Relaxed structures: ZrTiS4

Films of ZrTiS4 with (010) faces were cut to different thicknesses. Each has the bulk's composition, and bare surfaces. Indices refer to the conventional cell of the ordered crystal (P21/m). The in-plane lattice was held at the bulk's, and all atoms relaxed.

The (010) surface of ZrTiS4 (P21/m), 3.7 Å film, relaxed in PBE (GPAW):
12
Lattice="10.0179 0 0 -1.9861 6.16 0 0 0 14.8664" pbc="T T F"
S 6.708 3.021 5.742
S 1.645 2.721 5.783
S 4.201 5.216 6.773
S -0.8 5.299 6.86
Zr 1.573 4.677 7.339
Ti 6.49 4.76 7.303
Zr 6.459 1.483 7.527
Ti 1.541 1.4 7.564
S 8.831 0.861 8.006
S 3.831 0.944 8.093
S 1.324 3.139 9.124
S 6.386 3.439 9.084

The (010) surface of ZrTiS4 (P21/m), 5.6 Å film, relaxed in PBE (GPAW):
18
Lattice="10.0179 0 0 -1.9861 6.16 0 0 0 16.7328" pbc="T T F"
S -0.838 5.03 5.12
S 1.072 2.366 6.12
S 5.953 3.39 6.449
Zr 1.32 4.848 6.521
S 5.162 0.257 6.551
Ti 7.76 4.62 6.806
S 8.771 0.119 8.366
Zr 6.291 1.611 8.366
Ti 0.816 1.895 8.366
S 8.519 2.991 8.366
S 2.518 3.677 8.366
S -0.109 5.856 8.366
Ti 7.76 4.62 9.927
S 5.162 0.257 10.182
Zr 1.32 4.848 10.212
S 5.953 3.39 10.284
S 1.072 2.366 10.613
S -0.838 5.03 11.613

The (010) surface of ZrTiS4 (P21/m), 7.5 Å film, relaxed in PBE (GPAW):
24
Lattice="10.0179 0 0 -1.9861 6.16 0 0 0 18.5991" pbc="T T F"
S 6.667 3.454 5.681
S 2.039 2.847 6.015
S -0.135 5.743 6.013
S 5.582 0.356 6.231
Ti 7.798 5.064 6.733
S 9.225 1.149 6.919
Zr 1.963 5.04 7.195
Zr 6.877 1.878 7.656
Ti 1.499 1.568 7.822
S 8.014 4.149 8.749
S 2.953 0.161 9.122
S 2.584 3.449 9.061
S 5.448 2.711 9.538
S 5.078 5.999 9.477
S 0.018 2.011 9.85
Ti 6.533 4.592 10.777
Zr 1.155 4.282 10.943
Zr 6.068 1.12 11.404
S -1.193 5.011 11.68
Ti 0.234 1.095 11.866
S 2.45 5.804 12.368
S 8.167 0.417 12.586
S 5.993 3.313 12.584
S 1.365 2.706 12.918
